Crystal record: La4GePTe2 (P2/m)

The starting structure is a calculated one from the Alexandria database (agm004810776).

Method
Structure relaxed by r2SCAN in a DFT program. Relaxed separately: the hybrid HSE06, PBEsol and the machine-learned potential PET-OMat-S.

Computing times, on virtual CPUs of a shared Intel Xeon server
Method | k-points | One run
r2SCAN | 5×8×5 | 3.3 min on 1 CPU
PBEsol | 5×8×5 | 1.8 min on 1 CPU
r2SCAN+D3(BJ)+SOC | 5×8×5 | 2.1 min on 6 CPUs
HSE06 | 4×7×4 | 2.2 min on 4 CPUs
PET-OMat-S | n/a | under 1 s on 1 CPU
One run is the wall time to compute the 8-atom cell from scratch, at fixed geometry with those k-points, plus any analysis of its bands, orbitals and charges, which differs between methods.

The formation energy's elemental references include orthorhombic P. HSE06 tends to make a metal's bands too wide and its moments too large, so a GGA is often nearer to measurement. The density of states is a broadened average over interpolated bands, and can be 20% or more from the value at the Fermi level itself.

Structure
The crystal is monoclinic (P2/m). Its primitive cell in fractional coordinates:
a, b, c = 7.69, 4.447, 7.897 Å; α, β, γ = 90°, 109°, 90°
P 0.5 0.5 0
Ge 0 0 0
Te 0 0.5 0.5
Te 0.5 0 0.5
La 0.2611 0 0.7802
La 0.7389 0 0.2198
La 0.2422 0.5 0.2228
La 0.7578 0.5 0.7772

Properties
Property | r2SCAN | HSE06 | PBEsol | PET-OMat-S
Formation energy (eV/atom) | −1.717 | −1.702 | −1.467 | −1.489
Volume per atom (Å³) | 31.92 | 31.49 | 30.41 | 31.71
Bulk modulus (GPa) | n/a | 62 | n/a | 57
Density of states within 0.4 eV of E_F (states/eV per atom) | 0.33 | 0.28 | 0.34 | n/a
Shear modulus (GPa) | n/a | 37 | n/a | 32
Debye temperature from elasticity (K) | n/a | 259 | n/a | 241

It has no band gap in r2SCAN, and the states at the Fermi level are mainly La d. It has none in HSE06 either.

Stability
At 0 K, r2SCAN finds no imaginary vibration at the zone centre.